K2CaI3Br (Cm)

K2CaI3Br was derived from K2CaBr4 (C2/m) by replacing 75% of the Br by I in an ordered pattern.

r2SCAN: meta-GGA DFT (our DFT code), gave the structure
G0W0@r2SCAN: many-body GW (VASP), at the r2SCAN geometry
PBEsol: plane-wave DFT (our DFT code), relaxed for itself

Computing times, on virtual CPUs of a shared AMD EPYC server
Method | k-points | One run
r2SCAN (our DFT code) | 6×6×6 | 2.7 min on 1 CPU
PBEsol (our DFT code) | 6×6×6 | 93 s on 1 CPU
MN15-L (VASP) | 6×6×6 | not given
HSE06 (Quantum ESPRESSO) | 3×3×3 | not given
G0W0@r2SCAN (VASP) | 3×3×3 | not given
evGW@r2SCAN (VASP) | 2×2×2 | not given
One run is the wall time to compute the 7-atom cell from scratch, at fixed geometry with those k-points, plus any analysis of its bands, orbitals and charges, which differs between methods.

The G0W0@r2SCAN gap is rough, as its basis and k-mesh aren't fully converged. Spin-orbit coupling is left out of the properties listed below, though the crystal holds I. The formation energy's elemental references include the Br2 molecule and the I2 molecule.

The crystal is monoclinic (Cm). Its primitive cell in extended XYZ format, in Å:
7
Lattice="0 -4.5159 0 -7.1704 2.258 0.0843 -2.5952 2.258 -8.4609" pbc="T T T"
K -6.316 0 -5.744
K -3.606 0 -2.673
Ca -9.65 0 -8.357
I -3.155 -2.258 -5.418
I -6.469 2.258 -2.949
I -2.037 -2.258 -0.469
Br -7.828 2.258 -7.896

Property | r2SCAN | G0W0@r2SCAN | PBEsol
Band gap (eV) | 4.11 | 6.07 | 3.54
Formation energy (eV/atom) | −1.977 | n/a | −1.779
Volume per atom (Å³) | 39.28 | n/a | 37.64
Mean static permittivity | 8.1 | n/a | 8.6
Bulk modulus (GPa) | n/a | n/a | 15
Harmonic-mean hole mass (m_e) | 1.38 | n/a | 1.26

In r2SCAN the gap is nearly direct; the valence edge is mainly I p; the conduction edge is mainly Ca d. evGW@r2SCAN tends to overestimate gaps. The self-consistent evGW@r2SCAN in the program VASP gives a band gap of 6.67 eV.

At 0 K, r2SCAN finds no imaginary vibration at the zone centre.